Relaxed structures: Mg2SeTe

Hydrostatic pressure was applied to Mg2SeTe. The atoms and the lattice relaxed at each pressure.

Mg2SeTe (I-42d), relaxed in r2SCAN (VASP):
{"group": "I-42d", "cell": {"a": 6.204, "c": 12.354}, "sites": [["Mg", "8d", 0.2227, 0.75, 0.625], ["Se", "4b", 0, 0, 0.5], ["Te", "4a", 0, 0, 0]]}

Mg2SeTe (I-42d), relaxed in revTPSS (VASP):
{"group": "I-42d", "cell": {"a": 6.228, "c": 12.399}, "sites": [["Mg", "8d", 0.2226, 0.75, 0.625], ["Se", "4b", 0, 0, 0.5], ["Te", "4a", 0, 0, 0]]}

Mg2SeTe (I-42d), relaxed in vdW-DF (SIESTA):
{"group": "I-42d", "cell": {"a": 6.342, "c": 12.651}, "sites": [["Mg", "8d", 0.2248, 0.75, 0.625], ["Se", "4b", 0, 0, 0.5], ["Te", "4a", 0, 0, 0]]}

Mg2SeTe (I-42d), at 1.5 GPa, relaxed in r2SCAN (VASP):
{"group": "I-42d", "cell": {"a": 6.137, "c": 12.223}, "sites": [["Mg", "8d", 0.2224, 0.75, 0.625], ["Se", "4b", 0, 0, 0.5], ["Te", "4a", 0, 0, 0]]}

Mg2SeTe (I-42d), at 1.5 GPa, relaxed in PBEsol (VASP):
{"group": "I-42d", "cell": {"a": 6.125, "c": 12.185}, "sites": [["Mg", "8d", 0.2224, 0.75, 0.625], ["Se", "4b", 0, 0, 0.5], ["Te", "4a", 0, 0, 0]]}

Mg2SeTe (I-42d), at 1.5 GPa, relaxed in revTPSS (VASP):
{"group": "I-42d", "cell": {"a": 6.157, "c": 12.256}, "sites": [["Mg", "8d", 0.2223, 0.75, 0.625], ["Se", "4b", 0, 0, 0.5], ["Te", "4a", 0, 0, 0]]}

Mg2SeTe (I-42d), at 1.5 GPa, relaxed in vdW-DF (SIESTA):
{"group": "I-42d", "cell": {"a": 6.266, "c": 12.491}, "sites": [["Mg", "8d", 0.2244, 0.75, 0.625], ["Se", "4b", 0, 0, 0.5], ["Te", "4a", 0, 0, 0]]}

Mg2SeTe (I-42d), at 3 GPa, relaxed in r2SCAN (VASP):
{"group": "I-42d", "cell": {"a": 6.079, "c": 12.107}, "sites": [["Mg", "8d", 0.2221, 0.75, 0.625], ["Se", "4b", 0, 0, 0.5], ["Te", "4a", 0, 0, 0]]}

Mg2SeTe (I-42d), at 3 GPa, relaxed in PBEsol (VASP):
{"group": "I-42d", "cell": {"a": 6.065, "c": 12.065}, "sites": [["Mg", "8d", 0.2222, 0.75, 0.625], ["Se", "4b", 0, 0, 0.5], ["Te", "4a", 0, 0, 0]]}

Mg2SeTe (I-42d), at 3 GPa, relaxed in revTPSS (VASP):
{"group": "I-42d", "cell": {"a": 6.096, "c": 12.133}, "sites": [["Mg", "8d", 0.2221, 0.75, 0.625], ["Se", "4b", 0, 0, 0.5], ["Te", "4a", 0, 0, 0]]}

Mg2SeTe (I-42d), at 3 GPa, relaxed in vdW-DF (SIESTA):
{"group": "I-42d", "cell": {"a": 6.201, "c": 12.357}, "sites": [["Mg", "8d", 0.2241, 0.75, 0.625], ["Se", "4b", 0, 0, 0.5], ["Te", "4a", 0, 0, 0]]}

Mg2SeTe (I-42d), at 4.5 GPa, relaxed in r2SCAN (VASP):
{"group": "I-42d", "cell": {"a": 6.027, "c": 12.004}, "sites": [["Mg", "8d", 0.2219, 0.75, 0.625], ["Se", "4b", 0, 0, 0.5], ["Te", "4a", 0, 0, 0]]}

Mg2SeTe (I-42d), at 4.5 GPa, relaxed in PBEsol (VASP):
{"group": "I-42d", "cell": {"a": 6.013, "c": 11.956}, "sites": [["Mg", "8d", 0.222, 0.75, 0.625], ["Se", "4b", 0, 0, 0.5], ["Te", "4a", 0, 0, 0]]}

Mg2SeTe (I-42d), at 4.5 GPa, relaxed in revTPSS (VASP):
{"group": "I-42d", "cell": {"a": 6.042, "c": 12.023}, "sites": [["Mg", "8d", 0.2219, 0.75, 0.625], ["Se", "4b", 0, 0, 0.5], ["Te", "4a", 0, 0, 0]]}

Mg2SeTe (I-42d), at 4.5 GPa, relaxed in vdW-DF (SIESTA):
{"group": "I-42d", "cell": {"a": 6.138, "c": 12.255}, "sites": [["Mg", "8d", 0.224, 0.75, 0.625], ["Se", "4b", 0, 0, 0.5], ["Te", "4a", 0, 0, 0]]}

Mg2SeTe (I-42d), at 6 GPa, relaxed in r2SCAN (VASP):
{"group": "I-42d", "cell": {"a": 5.981, "c": 11.909}, "sites": [["Mg", "8d", 0.2217, 0.75, 0.625], ["Se", "4b", 0, 0, 0.5], ["Te", "4a", 0, 0, 0]]}

Mg2SeTe (I-42d), at 6 GPa, relaxed in PBEsol (VASP):
{"group": "I-42d", "cell": {"a": 5.966, "c": 11.857}, "sites": [["Mg", "8d", 0.2218, 0.75, 0.625], ["Se", "4b", 0, 0, 0.5], ["Te", "4a", 0, 0, 0]]}

Mg2SeTe (I-42d), at 6 GPa, relaxed in revTPSS (VASP):
{"group": "I-42d", "cell": {"a": 5.993, "c": 11.925}, "sites": [["Mg", "8d", 0.2217, 0.75, 0.625], ["Se", "4b", 0, 0, 0.5], ["Te", "4a", 0, 0, 0]]}

Mg2SeTe (I-42d), at 6 GPa, relaxed in vdW-DF (SIESTA):
{"group": "I-42d", "cell": {"a": 6.087, "c": 12.135}, "sites": [["Mg", "8d", 0.2235, 0.75, 0.625], ["Se", "4b", 0, 0, 0.5], ["Te", "4a", 0, 0, 0]]}
